Relaxed structures: CsUTiTe5

In CsUTiTe5, a fraction x of the Ti atoms was replaced by Hf. Every composition used one cell of 16 atoms with 2 of these sites, and the atoms and the lattice relaxed.

Cs2U2HfTiTe10 (P2/m), spin-polarized, relaxed in r2SCAN:
{"group": "P2/m", "cell": {"a": 6.317, "b": 8.564, "c": 10.562, "beta": 90.19}, "sites": [["Cs", "2n", 0.2448, 0.5, 0.2168], ["Hf", "1a", 0, 0, 0], ["Te", "2k", 0, 0.2462, 0.5], ["Te", "2l", 0.5, 0.247, 0.5], ["Te", "2m", 0.2564, 0, 0.2218], ["Te", "4o", 0.2575, 0.2382, 0.8858], ["Ti", "1d", 0.5, 0, 0], ["U", "2m", 0.2518, 0, 0.6606]]}

CsUHfTe5 (Pmma), spin-polarized, relaxed in r2SCAN:
{"group": "Pmma", "cell": {"a": 6.405, "b": 8.539, "c": 10.638}, "sites": [["Cs", "2f", 0.25, 0.5, 0.7828], ["Hf", "2a", 0, 0, 0], ["Te", "2e", 0.25, 0, 0.7765], ["Te", "4h", 0, 0.2469, 0.5], ["Te", "4k", 0.25, 0.2413, 0.1182], ["U", "2e", 0.25, 0, 0.343]]}
